Relaxed structures: MgZnGe2O6

One point defect at a time was put into MgZnGe2O6: Zn vacancy; Ge vacancy (site 1 of 2); Mg interstitial. The perfect cell has 40 atoms. Its lattice was held, and the atoms relaxed.

A neutral Ge vacancy (site 1 of 2) in MgZnGe2O6 (R3), 40-atom cell, spin-polarized, relaxed in PBEsol (VASP):
{"group": "R3", "cell": {"a": 9.939, "c": 13.832}, "sites": [["Ge", "3a", 0, 0, 0.1541], ["Ge", "9b", 0.1627, 0.3393, 0.4868], ["Ge", "9b", 0.1627, 0.8292, 0.1787], ["Mg", "3a", 0, 0, 0.6614], ["Mg", "9b", 0.1659, 0.3348, 0.9737], ["O", "9b", 0.0016, 0.3217, 0.5721], ["O", "9b", 0.0095, 0.8277, 0.5761], ["O", "9b", 0.0095, 0.8525, 0.2409], ["O", "9b", 0.0229, 0.6707, 0.089], ["O", "9b", 0.028, 0.1759, 0.0856], ["O", "9b", 0.1557, 0.4775, 0.088], ["O", "9b", 0.1588, 0.7011, 0.585], ["O", "9b", 0.1692, 0.0114, 0.7482], ["Zn", "3a", 0, 0, 0.3668], ["Zn", "9b", 0.1671, 0.8299, 0.6998]]}

A neutral Mg interstitial in MgZnGe2O6 (R3), 40-atom cell, relaxed in PBEsol (VASP):
{"group": "R3", "cell": {"a": 9.939, "c": 13.832}, "sites": [["Ge", "3a", 0, 0, 0.3323], ["Ge", "3a", 0, 0, 0.6919], ["Ge", "9b", 0.0002, 0.5022, 0.6588], ["Ge", "9b", 0.0016, 0.4977, 0.3446], ["Mg", "3a", 0, 0, 0.1342], ["Mg", "3a", 0, 0, 0.5184], ["Mg", "9b", 0.1692, 0.3419, 0.4748], ["O", "9b", 0.0067, 0.3509, 0.7392], ["O", "9b", 0.0102, 0.8221, 0.077], ["O", "9b", 0.0182, 0.6763, 0.5941], ["O", "9b", 0.0279, 0.1989, 0.5764], ["O", "9b", 0.0307, 0.8513, 0.7612], ["O", "9b", 0.1533, 0.4818, 0.592], ["O", "9b", 0.1618, 0.0258, 0.2501], ["O", "9b", 0.164, 0.1509, 0.4098], ["Zn", "3a", 0, 0, 0.8906], ["Zn", "9b", 0.0102, 0.5036, 0.8707]]}
